Relaxed structures: HfMo2O8

Biaxial strain was applied to HfMo2O8 in the (001) plane. Positive strain is tensile. Indices refer to the conventional cell of the ordered crystal (C2/c). The atoms and the rest of the lattice relaxed, so that the only stress is the imposed one.

HfMo2O8 (C2/c), relaxed in PBEsol (VASP):
{"group": "C2/c", "cell": {"a": 11.478, "b": 7.771, "c": 7.392, "beta": 122.07}, "sites": [["Hf", "4e", 0, 0.0181, 0.25], ["Mo", "8f", 0.2201, 0.2768, 0.7577], ["O", "8f", 0.0911, 0.113, 0.5788], ["O", "8f", 0.1387, 0.4674, 0.663], ["O", "8f", 0.1431, 0.2049, 0.288], ["O", "8f", 0.153, 0.1654, 0.9382]]}

HfMo2O8 (C2/c), -2% biaxial strain in the (001) plane, relaxed in PBEsol (VASP):
{"group": "C2/c", "cell": {"a": 11.249, "b": 7.615, "c": 7.4, "beta": 120.76}, "sites": [["Hf", "4e", 0, 0.0181, 0.25], ["Mo", "8f", 0.2206, 0.2765, 0.7594], ["O", "8f", 0.0906, 0.1139, 0.5811], ["O", "8f", 0.1406, 0.4718, 0.664], ["O", "8f", 0.1408, 0.2105, 0.2894], ["O", "8f", 0.153, 0.1642, 0.9403]]}

HfMo2O8 (C2/c), -1% biaxial strain in the (001) plane, relaxed in PBEsol (VASP):
{"group": "C2/c", "cell": {"a": 11.364, "b": 7.693, "c": 7.394, "beta": 121.41}, "sites": [["Hf", "4e", 0, 0.0181, 0.25], ["Mo", "8f", 0.2203, 0.2766, 0.7585], ["O", "8f", 0.0908, 0.1134, 0.5799], ["O", "8f", 0.1398, 0.4696, 0.6636], ["O", "8f", 0.1419, 0.2078, 0.2886], ["O", "8f", 0.153, 0.1648, 0.9393]]}

HfMo2O8 (C2/c), +1% biaxial strain in the (001) plane, relaxed in PBEsol (VASP):
{"group": "C2/c", "cell": {"a": 11.593, "b": 7.849, "c": 7.395, "beta": 122.74}, "sites": [["Hf", "4e", 0, 0.0181, 0.25], ["Mo", "8f", 0.2199, 0.277, 0.7569], ["O", "8f", 0.0916, 0.1125, 0.5777], ["O", "8f", 0.1375, 0.465, 0.6621], ["O", "8f", 0.1443, 0.2022, 0.2875], ["O", "8f", 0.1529, 0.166, 0.9371]]}

HfMo2O8 (C2/c), +2% biaxial strain in the (001) plane, relaxed in PBEsol (VASP):
{"group": "C2/c", "cell": {"a": 11.708, "b": 7.926, "c": 7.404, "beta": 123.44}, "sites": [["Hf", "4e", 0, 0.0181, 0.25], ["Mo", "8f", 0.2198, 0.2773, 0.7563], ["O", "8f", 0.0922, 0.1122, 0.5764], ["O", "8f", 0.1361, 0.4626, 0.6611], ["O", "8f", 0.1457, 0.1991, 0.2871], ["O", "8f", 0.1527, 0.1666, 0.9358]]}

HfMo2O8 (C2/c), +2% biaxial strain in the (001) plane, other dimensions held, relaxed in PBEsol (VASP):
{"group": "C2/c", "cell": {"a": 11.708, "b": 7.926, "c": 7.434, "beta": 122.58}, "sites": [["Hf", "4e", 0, 0.0175, 0.25], ["Mo", "8f", 0.2192, 0.2767, 0.7575], ["O", "8f", 0.0918, 0.1138, 0.5764], ["O", "8f", 0.1369, 0.4624, 0.6662], ["O", "8f", 0.1458, 0.1976, 0.2856], ["O", "8f", 0.1539, 0.1647, 0.9368]]}
